Crystal record: SnMn3STe3 (P3m1)

This crystal was built from MgCd3STe3 (P3m1; itself made from CdTe by substitution) by replacing Mg by Sn, then replacing Cd by Mn.

Structure relaxed by PBEsol in the program VASP. Relaxed separately: the machine-learned potential SevenNet-l3i5 and r2SCAN (VASP).

Computing times, on virtual CPUs of a shared AMD EPYC server
Method | k-points | One run
PBEsol (VASP) | 10×10×3 | 5.6 min on 6 CPUs
r2SCAN (VASP) | 10×10×3 | 5.3 min on 16 CPUs
HSE06 (VASP) | 6×6×2 | 79 min on 16 CPUs
SevenNet-l3i5 | n/a | under 1 s on 1 CPU
One run is the wall time to compute the 8-atom cell from scratch, at fixed geometry with those k-points, plus any analysis of its bands, orbitals and charges, which differs between methods.

A machine-learned potential finds that this structure, once disturbed, distorts and gains at least 14 meV per atom. Spin-orbit coupling is left out of the properties listed below, though the crystal holds Te. The formation energy's elemental references include antiferromagnetic fcc Mn and the S8 molecule. The spins were started parallel, and another order may lie lower.

The crystal is trigonal (P3m1). Its primitive cell in JSON:
{"lattice_angstrom": [[0.0, -3.9734, 2.294], [0.0, 3.9734, 2.294], [-13.313, 0.0, 0.0]], "species": ["Sn", "S", "Mn", "Mn", "Mn", "Te", "Te", "Te"], "fractional": [[0.0, 0.0, 0.2158], [0.6667, 0.3333, 0.1895], [0.6667, 0.3333, 0.0127], [0.6667, 0.3333, 0.4922], [0.0, 0.0, 0.7476], [0.0, 0.0, 0.4416], [0.6667, 0.3333, 0.6964], [0.0, 0.0, 0.9543]]}

At 0 K, SevenNet-l3i5 finds almost no stiffness against one strain. In PBEsol it is unstable against its elements.

Band gap (eV): PBEsol gives 0.00, r2SCAN gives 0.50
Formation energy (eV/atom): PBEsol gives 0.025, SevenNet-l3i5 gives −0.164, r2SCAN gives −0.483
Spin moment per atom (μB): PBEsol gives 1.87, r2SCAN gives 1.87
Volume per atom (Å³): PBEsol gives 30.34, SevenNet-l3i5 gives 32.72, r2SCAN gives 32.12

It has no band gap in PBEsol.